Relaxed structures from a DFT study of interstitial Au in MoS2 (P63/mmc)

They can include metastable forms and reference structures, such as a clean host or a free molecule. Learned potentials proposed many of the starting structures, and made any amorphous part.

A periodic cell (AuMo18S36, charge +1), relaxed in r2SCAN+rVV10:
55
Lattice="9.5196 0 0 4.7598 8.2442 0 0 0 12.4361" pbc="T T T"
Au 3.143 1.821 0.313
S 1.442 0.835 1.693
S 4.896 0.849 1.69
S 7.932 0.924 1.685
S 6.356 3.671 1.681
S 9.517 3.668 1.677
S 3.182 3.818 1.689
S 4.764 6.409 1.684
S 7.934 6.41 1.676
S 11.107 6.413 1.68
Mo 3.168 1.827 3.183
Mo 7.936 4.582 3.231
Mo 11.087 4.59 3.245
Mo 9.52 7.305 3.244
Mo 12.689 7.325 3.238
Mo 6.364 1.845 3.253
Mo 9.493 1.842 3.254
Mo 4.78 4.588 3.252
Mo 6.342 7.3 3.252
S 1.608 0.928 4.763
S 4.739 0.927 4.76
S 7.931 0.912 4.805
S 3.172 3.64 4.76
S 6.362 3.673 4.802
S 9.514 3.671 4.8
S 4.756 6.412 4.805
S 7.936 6.407 4.799
S 11.108 6.413 4.801
S 3.175 1.832 7.635
S 6.374 1.843 7.654
S 9.491 1.84 7.654
S 4.784 4.596 7.654
S 7.935 4.581 7.687
S 11.084 4.596 7.653
S 6.34 7.299 7.653
S 9.524 7.3 7.653
S 12.692 7.326 7.685
Mo 1.55 0.894 9.165
Mo 4.805 0.894 9.168
Mo 7.935 0.922 9.232
Mo 3.176 3.714 9.168
Mo 6.348 3.665 9.23
Mo 9.527 3.663 9.229
Mo 4.767 6.411 9.231
Mo 7.936 6.42 9.229
Mo 11.104 6.411 9.229
S 3.172 1.83 10.558
S 6.335 1.821 10.773
S 9.531 1.819 10.772
S 4.746 4.574 10.773
S 7.935 4.58 10.789
S 11.119 4.576 10.774
S 6.342 7.342 10.772
S 9.523 7.339 10.775
S 12.691 7.325 10.789

A periodic cell (AuMo18S36, charge -1), relaxed in r2SCAN+rVV10:
55
Lattice="9.5196 0 0 4.7598 8.2442 0 0 0 12.4361" pbc="T T T"
Au 9.508 0.004 0.044
S 4.77 0.935 1.728
S 3.198 3.661 1.73
S 6.332 3.658 1.738
S 9.523 3.658 1.71
S 7.929 6.417 1.712
S 11.114 6.417 1.713
S 1.625 0.934 1.756
S 7.912 0.931 1.762
S 4.761 6.393 1.753
Mo 3.201 1.844 3.32
Mo 6.332 1.841 3.327
Mo 9.525 1.834 3.291
Mo 4.761 4.568 3.329
Mo 7.931 4.575 3.267
Mo 11.113 4.568 3.264
Mo 6.352 7.331 3.291
Mo 9.514 7.335 3.267
Mo 12.689 7.328 3.297
S 1.596 0.923 4.848
S 9.525 3.676 4.82
S 7.948 6.406 4.824
S 11.092 6.402 4.822
S 4.765 0.901 4.855
S 7.941 0.921 4.852
S 3.169 3.675 4.857
S 6.358 3.675 4.856
S 4.766 6.42 4.852
S 3.193 1.845 7.705
S 6.337 1.841 7.703
S 9.517 1.826 7.676
S 4.76 4.571 7.708
S 7.925 4.573 7.672
S 11.115 4.571 7.669
S 6.344 7.326 7.676
S 9.517 7.346 7.672
S 12.689 7.324 7.679
Mo 1.595 0.919 9.23
Mo 7.932 0.916 9.235
Mo 9.522 3.679 9.197
Mo 4.76 6.413 9.236
Mo 7.951 6.406 9.202
Mo 11.083 6.402 9.206
Mo 4.77 0.912 9.26
Mo 3.171 3.679 9.263
Mo 6.354 3.672 9.261
S 3.171 1.831 10.813
S 6.356 1.83 10.815
S 9.526 1.855 10.774
S 4.761 4.589 10.817
S 7.953 4.589 10.789
S 11.085 4.585 10.796
S 6.372 7.319 10.768
S 9.514 7.312 10.799
S 12.658 7.31 10.769

A periodic cell (AuMo18S36, atomic moments summing to 0.8 μB), relaxed in r2SCAN+rVV10:
55
Lattice="9.5196 0 0 4.7598 8.2442 0 0 0 12.4361" pbc="T T T"
Au 9.514 0.003 0.045
S 4.768 0.932 1.722
S 3.192 3.663 1.723
S 6.34 3.662 1.727
S 9.524 3.658 1.709
S 7.929 6.419 1.71
S 11.117 6.419 1.71
S 1.615 0.932 1.762
S 7.914 0.932 1.766
S 4.763 6.392 1.761
Mo 3.196 1.843 3.303
Mo 6.33 1.841 3.309
Mo 9.522 1.838 3.295
Mo 4.761 4.562 3.309
Mo 7.933 4.578 3.263
Mo 11.111 4.575 3.261
Mo 6.355 7.326 3.295
Mo 9.518 7.332 3.262
Mo 12.687 7.325 3.298
S 1.598 0.923 4.843
S 4.764 0.906 4.844
S 7.934 0.922 4.846
S 3.17 3.672 4.844
S 6.36 3.674 4.845
S 9.525 3.679 4.821
S 4.765 6.412 4.846
S 7.95 6.407 4.823
S 11.095 6.404 4.822
S 3.19 1.843 7.705
S 6.334 1.84 7.704
S 9.519 1.835 7.682
S 4.759 4.568 7.706
S 7.923 4.574 7.682
S 11.114 4.575 7.682
S 6.35 7.325 7.681
S 9.519 7.341 7.683
S 12.686 7.324 7.684
Mo 1.597 0.922 9.23
Mo 7.929 0.921 9.232
Mo 9.523 3.685 9.217
Mo 4.762 6.409 9.232
Mo 7.953 6.406 9.219
Mo 11.088 6.404 9.224
Mo 4.766 0.915 9.265
Mo 3.173 3.672 9.265
Mo 6.351 3.669 9.264
S 3.167 1.828 10.817
S 6.355 1.828 10.818
S 9.522 1.855 10.766
S 4.76 4.589 10.818
S 7.944 4.585 10.8
S 11.092 4.584 10.804
S 6.369 7.316 10.763
S 9.515 7.315 10.805
S 12.668 7.314 10.765

A periodic cell (AuMo18S36, charge +1), relaxed in r2SCAN+rVV10:
55
Lattice="9.5196 0 0 4.7598 8.2442 0 0 0 12.4361" pbc="T T T"
S 1.588 0.981 1.689
S 4.789 0.978 1.684
S 3.196 3.719 1.67
S 6.364 3.701 1.682
S 9.556 3.701 1.689
S 4.764 6.469 1.687
S 7.95 6.462 1.669
S 11.142 6.471 1.688
S 7.946 0.967 1.921
Mo 3.189 1.875 3.225
Mo 4.785 4.632 3.228
Mo 7.951 4.62 3.227
Mo 11.12 4.633 3.229
Mo 6.356 7.38 3.229
Mo 9.537 7.378 3.227
Mo 6.317 1.907 3.295
Mo 9.577 1.905 3.304
Mo 12.708 7.327 3.3
S 1.636 0.957 4.806
S 4.748 0.955 4.802
S 7.947 0.968 4.832
S 3.197 3.717 4.769
S 6.363 3.745 4.803
S 9.547 3.747 4.806
S 4.804 6.444 4.806
S 11.097 6.446 4.806
S 7.95 6.461 4.765
S 3.198 1.873 7.676
S 6.382 1.855 7.715
S 9.523 1.858 7.708
S 4.775 4.611 7.685
S 7.943 4.621 7.682
S 11.132 4.616 7.675
S 6.369 7.351 7.681
S 9.518 7.352 7.681
S 12.71 7.38 7.715
Mo 1.635 0.939 9.22
Mo 4.763 0.938 9.226
Mo 3.195 3.7 9.244
Mo 6.362 3.716 9.236
Mo 9.542 3.731 9.221
Mo 4.794 6.435 9.235
Mo 7.947 6.443 9.25
Mo 11.104 6.439 9.225
Mo 7.958 0.954 9.286
S 3.194 1.856 10.793
S 6.241 1.92 10.783
S 9.686 1.952 10.768
S 4.778 4.611 10.802
S 7.95 4.613 10.802
S 11.118 4.619 10.793
S 12.696 7.215 10.782
S 6.364 7.36 10.8
S 9.528 7.355 10.798
Au 8.071 0.963 12.173

A periodic cell (AuMo38S76, charge +1), relaxed in r2SCAN+rVV10:
115
Lattice="-11.1062 -8.2442 0 1.5866 -13.7404 0 -3.1732 -5.4962 12.4361" pbc="T T T"
Au -7.938 -6.414 0.304
S -9.524 -18.316 1.644
S -7.941 -15.565 1.637
S -4.743 -15.563 1.637
S -1.578 -15.568 1.629
S -9.519 -12.825 1.626
S -6.344 -12.832 1.629
S -3.171 -12.823 1.627
S -0.014 -12.815 1.639
S -11.107 -10.089 1.637
S -7.931 -10.083 1.644
S -4.757 -10.093 1.638
S -1.592 -10.071 1.63
S -3.16 -7.324 1.637
S 0.002 -7.327 1.626
S -4.753 -4.577 1.643
S -1.584 -4.581 1.626
S -8.073 -21.148 1.668
S -6.344 -18.158 1.668
S -6.206 -7.41 1.667
Mo -6.345 -20.152 3.161
Mo -9.551 -20.137 3.217
Mo -7.958 -17.384 3.217
Mo -4.73 -17.383 3.216
Mo -9.521 -14.653 3.186
Mo -6.343 -14.659 3.189
Mo 0.002 -14.653 3.19
Mo -3.164 -14.649 3.188
Mo -11.107 -11.915 3.187
Mo -7.931 -11.918 3.187
Mo -4.756 -11.918 3.188
Mo -1.595 -11.904 3.189
Mo -9.523 -9.193 3.216
Mo -6.34 -9.195 3.216
Mo -3.174 -9.161 3.19
Mo -0.006 -9.155 3.188
Mo -4.728 -6.4 3.215
Mo -1.579 -6.412 3.186
Mo -3.164 -3.66 3.187
S -7.921 -21.06 4.734
S -6.344 -18.332 4.735
S -11.106 -15.569 4.741
S -1.58 -15.569 4.74
S -9.519 -12.828 4.74
S -6.343 -12.832 4.741
S -3.172 -12.824 4.746
S -1.591 -10.072 4.743
S -6.356 -7.322 4.734
S -1.583 -4.582 4.74
S -9.538 -18.307 4.767
S -3.152 -18.31 4.764
S -7.936 -15.555 4.754
S -4.748 -15.554 4.756
S -0.019 -12.823 4.756
S -11.117 -10.089 4.754
S -7.931 -10.1 4.764
S -4.747 -10.093 4.757
S -3.156 -7.332 4.754
S -11.105 -11.91 7.639
S -11.141 -22.856 7.689
S -9.519 -20.137 7.749
S -1.64 -17.394 7.689
S -12.712 -14.71 7.689
S -9.5 -14.71 7.689
S -7.875 -11.901 7.689
S -6.327 -9.153 7.75
S -9.483 -9.117 7.688
S -4.773 -6.421 7.749
S -6.336 -20.141 7.758
S -11.109 -17.423 7.751
S -7.926 -17.419 7.756
S -4.775 -17.403 7.756
S -6.332 -14.665 7.75
S -3.187 -14.645 7.751
S -4.742 -11.907 7.758
S -1.596 -11.895 7.758
S -3.179 -9.176 7.759
Mo -9.518 -23.763 9.179
Mo -12.738 -12.851 9.179
Mo -9.472 -12.852 9.18
Mo -11.11 -21.06 9.294
Mo -7.927 -21.061 9.294
Mo -12.695 -18.318 9.319
Mo -9.518 -18.317 9.313
Mo -6.345 -18.321 9.322
Mo -3.181 -18.32 9.293
Mo -11.106 -15.57 9.269
Mo -7.928 -15.58 9.294
Mo -4.756 -15.575 9.314
Mo -1.582 -15.573 9.268
Mo -6.336 -12.825 9.295
Mo -3.168 -12.823 9.319
Mo -7.934 -10.079 9.267
Mo -4.76 -10.081 9.319
Mo -6.349 -7.33 9.314
Mo -3.177 -7.337 9.294
S -11.105 -11.908 10.556
S -11.081 -22.916 10.806
S -7.956 -22.917 10.805
S -1.56 -17.418 10.806
S -12.691 -14.628 10.807
S -9.52 -14.628 10.807
S -7.957 -11.922 10.806
S -12.684 -20.153 10.873
S -9.519 -20.157 10.859
S -6.351 -20.159 10.872
S -11.105 -17.38 10.86
S -7.935 -17.397 10.871
S -4.75 -17.407 10.871
S -6.349 -14.655 10.86
S -3.151 -14.67 10.859
S -4.763 -11.916 10.872
S -6.368 -9.173 10.859
S -3.177 -9.153 10.872
S -4.755 -6.41 10.859

A periodic cell (AuMo38S76, charge -1), relaxed in r2SCAN+rVV10:
115
Lattice="-11.1062 -8.2442 0 1.5866 -13.7404 0 -3.1732 -5.4962 12.4361" pbc="T T T"
Au -0.003 -0.001 0
S -9.515 -18.346 1.622
S -6.337 -18.332 1.614
S -7.93 -15.582 1.588
S -4.742 -15.56 1.589
S -1.557 -15.555 1.624
S -9.531 -12.82 1.612
S -6.353 -12.813 1.589
S -3.16 -12.807 1.615
S -7.953 -10.06 1.623
S -4.769 -10.067 1.599
S -1.589 -10.089 1.617
S -6.354 -7.317 1.616
S -3.171 -7.325 1.587
S 0.003 -7.34 1.599
S -4.745 -4.571 1.598
S -1.566 -4.574 1.618
S -7.907 -21.055 1.694
S -0.018 -12.808 1.692
S -11.099 -10.101 1.694
Mo -4.75 -17.391 3.149
Mo -6.342 -14.652 3.138
Mo -9.513 -20.145 3.229
Mo -6.315 -20.132 3.227
Mo -7.923 -17.406 3.16
Mo -9.511 -14.662 3.152
Mo 0.002 -14.653 3.229
Mo -3.168 -14.643 3.162
Mo -11.099 -11.941 3.229
Mo -7.935 -11.91 3.162
Mo -4.767 -11.904 3.153
Mo -1.613 -11.887 3.229
Mo -9.51 -9.158 3.23
Mo -6.348 -9.152 3.167
Mo -0.001 -9.165 3.165
Mo -3.177 -9.149 3.153
Mo -4.748 -6.407 3.154
Mo -1.586 -6.419 3.155
Mo -3.162 -3.661 3.165
S -9.511 -18.289 4.736
S -6.326 -18.283 4.732
S -3.17 -18.314 4.703
S -11.1 -15.573 4.707
S -7.92 -15.57 4.701
S -4.761 -15.562 4.7
S -1.609 -15.58 4.736
S -9.494 -12.853 4.735
S -6.346 -12.831 4.702
S -3.207 -12.822 4.735
S -7.907 -10.093 4.739
S -4.76 -10.076 4.708
S -1.6 -10.041 4.736
S -6.311 -7.329 4.738
S -3.171 -7.325 4.708
S -1.6 -4.607 4.734
S -7.911 -21.055 4.782
S -0.013 -12.808 4.781
S -11.102 -10.094 4.781
S -11.092 -22.874 7.702
S -9.521 -20.157 7.728
S -6.381 -20.153 7.699
S -11.092 -17.441 7.702
S -7.932 -17.407 7.729
S -4.785 -17.39 7.698
S -1.59 -17.388 7.656
S -12.679 -14.674 7.656
S -9.485 -14.66 7.702
S -6.347 -14.652 7.734
S -3.198 -14.629 7.701
S -11.084 -11.902 7.7
S -7.932 -11.921 7.736
S -4.773 -11.912 7.736
S -1.592 -11.909 7.73
S -9.522 -9.169 7.733
S -6.366 -9.2 7.704
S -3.181 -9.193 7.7
S -4.781 -6.428 7.655
Mo -3.182 -18.325 9.206
Mo -11.079 -15.595 9.208
Mo -1.593 -15.541 9.207
Mo -12.694 -12.83 9.208
Mo -6.377 -7.35 9.209
Mo -3.179 -7.338 9.208
Mo -9.53 -23.821 9.271
Mo -11.106 -21.063 9.282
Mo -7.944 -21.075 9.283
Mo -12.692 -18.318 9.272
Mo -9.515 -18.334 9.284
Mo -6.344 -18.331 9.27
Mo -7.926 -15.579 9.284
Mo -4.757 -15.572 9.275
Mo -9.524 -12.84 9.275
Mo -6.351 -12.83 9.299
Mo -3.181 -12.82 9.284
Mo -7.942 -10.091 9.287
Mo -4.77 -10.077 9.277
S -1.593 -17.382 10.742
S -12.675 -14.675 10.746
S -4.786 -6.428 10.742
S -11.126 -22.908 10.818
S -7.947 -22.911 10.838
S -6.338 -20.166 10.82
S -12.696 -20.143 10.838
S -11.103 -17.394 10.82
S -7.922 -17.416 10.838
S -4.739 -17.422 10.813
S -9.532 -14.675 10.823
S -6.339 -14.669 10.847
S -3.161 -14.662 10.824
S -11.135 -11.927 10.813
S -7.95 -11.922 10.848
S -4.762 -11.901 10.848
S -6.356 -9.15 10.823
S -3.177 -9.137 10.815
S -9.521 -20.157 10.85

A periodic cell (AuMo38S76, atomic moments summing to 0.8 μB), relaxed in r2SCAN+rVV10:
115
Lattice="-11.1062 -8.2442 0 1.5866 -13.7404 0 -3.1732 -5.4962 12.4361" pbc="T T T"
Au 1.584 -13.74 0
S -9.517 -18.349 1.613
S -6.338 -18.329 1.601
S -7.931 -15.584 1.577
S -4.744 -15.562 1.577
S -1.558 -15.555 1.614
S -9.529 -12.824 1.602
S -6.356 -12.815 1.578
S -3.166 -12.81 1.603
S -7.957 -10.061 1.614
S -4.771 -10.069 1.586
S -1.589 -10.086 1.604
S -6.352 -7.319 1.604
S -3.171 -7.327 1.576
S 0.003 -7.342 1.586
S -4.746 -4.571 1.585
S -1.572 -4.577 1.604
S -7.908 -21.056 1.692
S -0.022 -12.808 1.692
S -11.103 -10.103 1.694
Mo -7.925 -17.406 3.149
Mo -4.751 -17.392 3.138
Mo -9.512 -14.665 3.139
Mo -6.344 -14.654 3.126
Mo -4.769 -11.905 3.14
Mo -3.178 -9.151 3.14
Mo -4.75 -6.408 3.141
Mo -1.586 -6.42 3.141
Mo -9.517 -20.142 3.224
Mo -6.313 -20.132 3.206
Mo -0.005 -14.657 3.224
Mo -3.17 -14.646 3.15
Mo -11.103 -11.945 3.207
Mo -7.936 -11.91 3.151
Mo -1.618 -11.887 3.208
Mo -9.509 -9.163 3.225
Mo -6.349 -9.154 3.154
Mo 0 -9.165 3.153
Mo -3.165 -3.661 3.153
S -9.513 -18.289 4.729
S -6.327 -18.286 4.719
S -3.171 -18.317 4.694
S -11.101 -15.574 4.696
S -7.921 -15.571 4.69
S -4.764 -15.563 4.69
S -1.613 -15.583 4.729
S -9.498 -12.855 4.721
S -6.348 -12.833 4.692
S -3.209 -12.823 4.722
S -7.907 -10.094 4.731
S -4.76 -10.076 4.696
S -1.601 -10.044 4.722
S -6.312 -7.329 4.723
S -3.172 -7.327 4.696
S -1.602 -4.608 4.721
S -7.908 -21.054 4.769
S -0.02 -12.808 4.769
S -11.104 -10.102 4.768
S -11.092 -22.873 7.715
S -9.522 -20.154 7.741
S -6.382 -20.152 7.713
S -11.093 -17.437 7.714
S -7.934 -17.404 7.74
S -4.787 -17.387 7.705
S -1.589 -17.379 7.668
S -12.673 -14.673 7.667
S -9.485 -14.658 7.715
S -6.346 -14.648 7.745
S -3.196 -14.626 7.715
S -11.081 -11.898 7.707
S -7.93 -11.918 7.746
S -4.773 -11.91 7.746
S -1.592 -11.907 7.74
S -9.522 -9.164 7.742
S -6.367 -9.195 7.717
S -3.181 -9.192 7.707
S -4.786 -6.427 7.667
Mo -3.185 -18.318 9.211
Mo -11.076 -15.594 9.229
Mo -1.591 -15.536 9.229
Mo -12.688 -12.824 9.212
Mo -6.381 -7.349 9.23
Mo -3.177 -7.339 9.212
Mo -9.529 -23.82 9.283
Mo -11.107 -21.061 9.295
Mo -7.944 -21.073 9.295
Mo -12.694 -18.316 9.283
Mo -9.516 -18.33 9.296
Mo -6.345 -18.326 9.282
Mo -7.924 -15.576 9.296
Mo -4.757 -15.571 9.285
Mo -9.523 -12.835 9.286
Mo -6.35 -12.827 9.31
Mo -3.182 -12.816 9.297
Mo -7.943 -10.088 9.299
Mo -4.769 -10.074 9.287
S -1.591 -17.378 10.743
S -12.672 -14.673 10.745
S -4.786 -6.426 10.743
S -11.122 -22.904 10.832
S -6.342 -20.162 10.832
S -11.104 -17.395 10.832
S -4.737 -17.42 10.822
S -9.528 -14.67 10.834
S -3.164 -14.657 10.835
S -11.136 -11.926 10.823
S -6.356 -9.151 10.835
S -3.177 -9.132 10.823
S -7.947 -22.909 10.851
S -9.522 -20.154 10.86
S -12.697 -20.14 10.85
S -7.923 -17.412 10.85
S -6.338 -14.666 10.858
S -7.949 -11.918 10.859
S -4.763 -11.897 10.859

A periodic cell (AuMo38S76, charge +1), relaxed in r2SCAN+rVV10:
115
Lattice="-11.1062 -8.2442 0 1.5866 -13.7404 0 -3.1732 -5.4962 12.4361" pbc="T T T"
S -7.927 -21.052 1.563
S -9.542 -18.296 1.578
S -6.341 -18.313 1.577
S -7.942 -15.56 1.565
S -4.755 -15.571 1.565
S -1.585 -15.59 1.577
S -9.524 -12.818 1.579
S -6.339 -12.807 1.564
S -3.171 -12.81 1.578
S -0.007 -12.814 1.564
S -11.101 -10.075 1.564
S -7.908 -10.053 1.578
S -4.734 -10.049 1.635
S -1.611 -10.05 1.636
S -6.319 -7.306 1.633
S -0.026 -7.306 1.637
S -4.756 -4.601 1.633
S -1.588 -4.602 1.635
S -3.173 -7.32 1.887
Mo -9.523 -20.144 3.117
Mo -6.355 -20.142 3.143
Mo -7.934 -17.392 3.122
Mo -4.762 -17.386 3.143
Mo -3.172 -14.65 3.123
Mo 0.005 -14.65 3.117
Mo -9.509 -14.647 3.146
Mo -6.345 -14.646 3.114
Mo -11.1 -11.89 3.144
Mo -7.928 -11.897 3.122
Mo -4.763 -11.907 3.144
Mo -1.58 -11.908 3.144
Mo -9.518 -9.146 3.117
Mo -0.002 -9.15 3.173
Mo -6.343 -9.148 3.173
Mo -3.172 -3.657 3.171
Mo -3.173 -9.204 3.265
Mo -4.806 -6.375 3.262
Mo -1.539 -6.376 3.264
S -7.949 -21.061 4.677
S -9.502 -18.325 4.686
S -6.36 -18.302 4.686
S -7.915 -15.566 4.68
S -4.765 -15.548 4.679
S -1.582 -15.543 4.686
S -9.504 -12.806 4.688
S -6.356 -12.829 4.678
S -3.172 -12.833 4.688
S 0.013 -12.83 4.677
S -11.099 -10.05 4.678
S -7.952 -10.075 4.687
S -3.193 -18.256 4.75
S -11.048 -15.574 4.752
S -4.797 -10.114 4.753
S -1.549 -10.115 4.751
S -6.405 -7.327 4.75
S -3.174 -7.318 4.804
S -1.565 -4.516 4.751
S -11.097 -22.912 7.705
S -9.517 -20.158 7.702
S -6.347 -20.15 7.707
S -11.109 -17.414 7.708
S -7.942 -17.429 7.693
S -4.754 -17.428 7.692
S -1.583 -17.415 7.708
S -12.693 -14.661 7.708
S -9.54 -14.674 7.684
S -6.348 -14.651 7.71
S -3.15 -14.679 7.678
S -11.12 -11.911 7.694
S -7.921 -11.922 7.712
S -4.77 -11.924 7.709
S -1.562 -11.917 7.689
S -3.159 -9.153 7.692
S -9.529 -9.149 7.692
S -6.348 -9.141 7.681
S -4.757 -6.414 7.707
Mo -7.961 -15.6 9.231
Mo -4.732 -15.6 9.228
Mo -9.548 -12.845 9.233
Mo -3.139 -12.847 9.225
Mo -4.756 -10.05 9.226
Mo -7.936 -10.05 9.23
Mo -9.514 -23.824 9.258
Mo -11.094 -21.08 9.258
Mo -7.934 -21.065 9.26
Mo -12.693 -18.333 9.256
Mo -9.526 -18.334 9.261
Mo -6.347 -18.323 9.259
Mo -3.168 -18.331 9.261
Mo -11.113 -15.584 9.262
Mo -1.576 -15.585 9.259
Mo -12.695 -12.833 9.263
Mo -6.345 -12.833 9.283
Mo -6.346 -7.325 9.26
Mo -3.17 -7.33 9.26
S -11.097 -22.912 10.817
S -7.931 -22.89 10.809
S -12.677 -20.171 10.806
S -9.519 -20.16 10.821
S -6.345 -20.15 10.819
S -11.115 -17.417 10.819
S -7.947 -17.419 10.81
S -4.747 -17.417 10.81
S -1.584 -17.411 10.821
S -6.345 -14.825 10.778
S -12.694 -14.663 10.822
S -9.525 -14.667 10.806
S -3.165 -14.666 10.8
S -11.115 -11.92 10.812
S -8.069 -11.834 10.779
S -4.614 -11.834 10.774
S -6.345 -9.161 10.801
S -3.172 -9.156 10.807
S -4.758 -6.418 10.821
Au -6.322 -12.825 12.138

A periodic cell (AuMo18S36, charge +1), relaxed in r2SCAN+rVV10:
55
Lattice="9.5196 0 0 4.7598 8.2442 0 0 0 12.4361" pbc="T T T"
S 1.554 0.89 1.47
S 4.745 0.894 1.467
S 7.91 0.909 1.477
S 3.146 3.625 1.458
S 6.337 3.634 1.478
S 9.479 3.631 1.479
S 4.747 6.393 1.462
S 7.905 6.383 1.472
S 11.068 6.391 1.46
Mo 3.144 1.78 3.01
Mo 6.319 1.804 3.039
Mo 9.493 1.803 3.042
Mo 4.739 4.543 2.999
Mo 11.069 4.544 3
Mo 7.906 4.554 3.043
Mo 6.335 7.308 3.02
Mo 9.472 7.309 3.014
Mo 12.664 7.31 2.997
S 3.151 3.612 4.53
S 4.744 6.391 4.533
S 11.066 6.399 4.529
S 1.57 0.889 4.586
S 4.732 0.889 4.585
S 7.908 0.88 4.59
S 6.313 3.643 4.591
S 9.506 3.644 4.593
S 7.91 6.394 4.588
Au 12.661 5.481 6.252
S 3.126 1.834 7.912
S 6.303 1.826 7.919
S 9.464 1.825 7.917
S 7.884 4.564 7.916
S 6.288 7.314 7.91
S 9.481 7.316 7.912
S 4.73 4.56 7.975
S 11.051 4.568 7.969
S 12.643 7.346 7.974
Mo 1.541 0.911 9.461
Mo 4.715 0.911 9.465
Mo 7.891 0.934 9.494
Mo 3.131 3.648 9.506
Mo 6.324 3.65 9.49
Mo 9.46 3.65 9.483
Mo 4.724 6.414 9.504
Mo 7.889 6.405 9.461
Mo 11.054 6.415 9.504
S 3.124 1.806 11.026
S 6.29 1.82 11.037
S 9.481 1.824 11.033
S 4.727 4.566 11.044
S 7.891 4.575 11.031
S 11.048 4.566 11.041
S 6.315 7.328 11.025
S 9.457 7.326 11.026
S 12.647 7.333 11.046

A periodic cell (AuMo18S36, charge +1), relaxed in r2SCAN+rVV10:
55
Lattice="9.5196 0 0 4.7598 8.2442 0 0 0 12.4361" pbc="T T T"
Au 1.688 2.808 0.026
S 4.803 0.906 1.645
S 7.992 0.897 1.648
S 11.16 6.378 1.647
S 1.633 0.859 1.706
S 9.532 3.648 1.715
S 3.271 3.673 1.721
S 6.403 3.657 1.665
S 4.827 6.388 1.665
S 7.98 6.386 1.662
Mo 3.232 1.804 3.237
Mo 6.395 1.81 3.201
Mo 9.558 1.797 3.24
Mo 4.839 4.572 3.245
Mo 7.962 4.564 3.24
Mo 11.154 4.567 3.24
Mo 6.397 7.285 3.236
Mo 9.571 7.304 3.2
Mo 12.743 7.301 3.201
S 1.641 0.886 4.781
S 4.823 0.889 4.757
S 7.968 0.883 4.758
S 3.233 3.648 4.783
S 6.405 3.633 4.783
S 9.565 3.643 4.782
S 4.808 6.402 4.78
S 8.002 6.4 4.777
S 11.157 6.402 4.758
S 3.198 1.833 7.705
S 9.525 1.833 7.708
S 6.371 1.85 7.715
S 4.788 4.594 7.73
S 7.933 4.595 7.729
S 11.122 4.598 7.703
S 6.36 7.319 7.728
S 9.527 7.331 7.706
S 12.723 7.337 7.715
Mo 1.603 0.913 9.245
Mo 4.804 0.914 9.248
Mo 3.201 3.68 9.246
Mo 9.528 3.679 9.246
Mo 11.127 6.45 9.246
Mo 7.94 0.919 9.262
Mo 6.364 3.675 9.29
Mo 4.779 6.42 9.289
Mo 7.954 6.424 9.284
S 3.216 1.801 10.765
S 6.362 1.829 10.829
S 9.518 1.825 10.789
S 4.762 4.579 10.843
S 7.959 4.583 10.839
S 11.107 4.632 10.766
S 6.364 7.344 10.839
S 9.546 7.34 10.824
S 12.7 7.339 10.829

A periodic cell (AuMo18S36, atomic moments summing to 0.8 μB), relaxed in r2SCAN+rVV10:
55
Lattice="9.5196 0 0 4.7598 8.2442 0 0 0 12.4361" pbc="T T T"
S 1.61 0.916 1.439
S 4.766 0.916 1.435
S 7.947 0.908 1.433
S 3.185 3.665 1.426
S 4.771 6.424 1.436
S 11.141 6.429 1.43
S 6.379 3.671 1.465
S 9.518 3.671 1.468
S 7.95 6.405 1.465
Mo 3.184 1.834 3.002
Mo 6.357 1.795 2.984
Mo 9.531 1.794 2.989
Mo 4.749 4.595 2.98
Mo 7.944 4.599 3.028
Mo 11.142 4.606 2.979
Mo 6.351 7.337 2.996
Mo 9.558 7.335 2.99
Mo 12.711 7.337 3.007
S 6.234 3.591 4.532
S 9.666 3.598 4.532
S 1.609 0.914 4.56
S 4.778 0.914 4.558
S 7.949 0.916 4.562
S 3.188 3.68 4.55
S 4.773 6.416 4.561
S 11.139 6.42 4.562
S 7.96 6.551 4.557
Au 7.949 4.515 5.939
S 3.185 1.873 7.893
S 6.358 1.888 7.907
S 9.532 1.893 7.908
S 4.78 4.612 7.907
S 11.109 4.614 7.908
S 6.376 7.368 7.908
S 9.519 7.369 7.908
S 12.706 7.37 7.889
S 7.941 4.619 8.126
Mo 1.6 0.964 9.454
Mo 4.782 0.964 9.453
Mo 7.95 0.96 9.453
Mo 3.189 3.707 9.451
Mo 6.324 3.684 9.52
Mo 9.569 3.69 9.52
Mo 4.781 6.458 9.451
Mo 7.952 6.49 9.52
Mo 11.124 6.459 9.453
S 6.359 1.844 11.034
S 9.535 1.846 11.032
S 3.187 1.874 11
S 4.742 4.633 11.031
S 11.151 4.637 11.032
S 6.342 7.387 11.027
S 9.559 7.389 11.028
S 12.711 7.37 10.999
S 7.945 4.618 11.064

A periodic cell (AuMo18S36, charge +1), relaxed in HSE06:
55
Lattice="9.5196 0 0 4.7598 8.2442 0 0 0 12.4361" pbc="T T T"
Au 3.147 1.821 0.314
S 1.445 0.836 1.715
S 4.893 0.849 1.713
S 7.931 0.923 1.711
S 6.355 3.67 1.709
S 9.516 3.667 1.705
S 3.18 3.814 1.712
S 4.763 6.408 1.71
S 7.933 6.41 1.705
S 11.105 6.412 1.706
Mo 3.166 1.826 3.176
Mo 7.934 4.581 3.236
Mo 11.087 4.59 3.249
Mo 9.52 7.305 3.249
Mo 12.688 7.324 3.243
Mo 6.362 1.842 3.256
Mo 9.493 1.84 3.257
Mo 4.777 4.587 3.255
Mo 6.339 7.3 3.255
S 1.609 0.928 4.744
S 4.735 0.929 4.742
S 3.172 3.636 4.742
S 7.93 0.912 4.787
S 6.362 3.673 4.784
S 9.513 3.671 4.781
S 4.755 6.411 4.787
S 7.935 6.405 4.781
S 11.107 6.412 4.783
S 3.175 1.833 7.653
S 6.376 1.844 7.672
S 9.492 1.84 7.672
S 4.785 4.598 7.672
S 7.936 4.582 7.706
S 11.084 4.598 7.67
S 6.34 7.299 7.671
S 9.525 7.3 7.67
S 12.692 7.326 7.704
Mo 1.554 0.897 9.163
Mo 4.803 0.896 9.165
Mo 7.937 0.924 9.227
Mo 3.177 3.712 9.165
Mo 6.348 3.665 9.226
Mo 9.53 3.663 9.225
Mo 4.769 6.412 9.226
Mo 7.938 6.423 9.224
Mo 11.103 6.411 9.225
S 3.173 1.831 10.552
S 6.335 1.821 10.747
S 9.532 1.819 10.746
S 4.746 4.575 10.747
S 11.121 4.576 10.748
S 6.342 7.344 10.746
S 9.525 7.341 10.748
S 7.936 4.581 10.76
S 12.691 7.325 10.761
